Relaxed structures: Ta2O5

Films of Ta2O5 with (110) faces were cut to different thicknesses. Each has the bulk's composition, and bare surfaces. The in-plane lattice was held at the bulk's, and all atoms relaxed.

The (110) surface of Ta2O5 (Cmmm), 3.7 Å film, relaxed in PBE (VASP):
7
Lattice="3.891 0 0 0 6.8532 0 0 0 15.3394" pbc="T T F"
O 0 1.076 6.502
O 1.945 5.855 6.813
Ta 0 5.905 7.287
O 0 3.973 7.67
Ta 0 2.041 8.052
O 1.945 2.092 8.527
O 0 0.018 8.838

The (110) surface of Ta2O5 (Cmmm), 7.4 Å film, relaxed in PBE (VASP):
14
Lattice="3.891 0 0 0 6.8532 0 0 0 19.0529" pbc="T T F"
O 0 1.188 6.75
O 0 4.237 6.855
O 1.945 6.131 6.956
Ta 0 6.164 7.302
Ta 0 2.69 7.886
O 1.945 2.626 8.127
O 0 6.248 9.132
O 0 2.792 9.921
O 1.945 6.414 10.926
Ta 0 6.35 11.167
Ta 0 2.876 11.751
O 1.945 2.909 12.097
O 0 4.803 12.198
O 0 0.999 12.303

The (110) surface of Ta2O5 (Cmmm), 11.1 Å film, relaxed in PBE (VASP):
21
Lattice="3.891 0 0 0 6.8532 0 0 0 22.7665" pbc="T T F"
O 0 1.098 6.593
O 1.945 5.918 6.69
Ta 0 6.056 7.143
O 0 4.078 7.467
Ta 0 2.307 8.08
O 1.945 2.202 8.28
O 0 6.628 8.891
O 0 2.165 10.175
O 1.945 0.107 10.813
Ta 0 0.075 10.921
O 0 5.067 11.383
Ta 0 3.205 11.846
O 1.945 3.174 11.953
O 0 1.115 12.591
O 0 3.505 13.876
O 1.945 1.078 14.487
Ta 0 0.973 14.686
O 0 6.055 15.299
Ta 0 4.077 15.623
O 1.945 4.215 16.077
O 0 2.182 16.174

The (110) surface of Ta2O5 (Cmmm), 14.9 Å film, relaxed in PBE (VASP):
28
Lattice="3.891 0 0 0 6.8532 0 0 0 26.4801" pbc="T T F"
O 0 1.096 6.61
O 1.945 5.91 6.667
Ta 0 6.05 7.128
O 0 4.074 7.47
Ta 0 2.311 8.097
O 1.945 2.199 8.287
O 0 6.59 8.887
O 0 2.156 10.183
O 1.945 0.093 10.794
Ta 0 0.06 10.898
O 0 5.074 11.439
Ta 0 3.206 11.871
O 1.945 3.183 11.93
O 0 1.096 12.569
O 0 3.278 13.911
O 1.945 1.191 14.55
Ta 0 1.168 14.609
O 0 6.153 15.041
Ta 0 4.314 15.582
O 1.945 4.281 15.686
O 0 2.218 16.297
O 0 4.637 17.593
O 1.945 2.175 18.193
Ta 0 2.063 18.383
O 0 0.299 19.01
Ta 0 5.177 19.352
O 1.945 5.317 19.813
O 0 3.278 19.87
